Relaxed structures: LiSbS2

A uniaxial stress strained LiSbS2 along [11-20]. Positive strain is tensile. Indices refer to the conventional cell of the ordered crystal (R-3m). The atoms and the rest of the lattice relaxed, so that the only stress is the imposed one.

LiSbS2 (R-3m), -1% uniaxial strain along [11-20], relaxed in PBEsol (GPAW):
{"group": "C2/m", "cell": {"a": 6.677, "b": 3.808, "c": 6.579, "beta": 109.68}, "sites": [["Li", "2a", 0, 0, 0], ["S", "4i", 0.2461, 0.5, 0.2409], ["Sb", "2d", 0, 0.5, 0.5]]}

LiSbS2 (R-3m), +1% uniaxial strain along [11-20], relaxed in PBEsol (GPAW):
{"group": "C2/m", "cell": {"a": 6.646, "b": 3.885, "c": 6.546, "beta": 109.85}, "sites": [["Li", "2a", 0, 0, 0], ["S", "4i", 0.2481, 0.5, 0.2414], ["Sb", "2d", 0, 0.5, 0.5]]}

LiSbS2 (R-3m), +2% uniaxial strain along [11-20], relaxed in PBEsol (GPAW):
{"group": "C2/m", "cell": {"a": 6.63, "b": 3.923, "c": 6.53, "beta": 109.91}, "sites": [["Li", "2a", 0, 0, 0], ["S", "4i", 0.2492, 0.5, 0.2417], ["Sb", "2d", 0, 0.5, 0.5]]}

LiSbS2 (R-3m), +2% uniaxial strain along [11-20], other dimensions held, relaxed in PBEsol (GPAW):
{"group": "C2/m", "cell": {"a": 6.662, "b": 3.923, "c": 6.562, "beta": 109.78}, "sites": [["Li", "2a", 0, 0, 0], ["S", "4i", 0.2496, 0.5, 0.2431], ["Sb", "2d", 0, 0.5, 0.5]]}
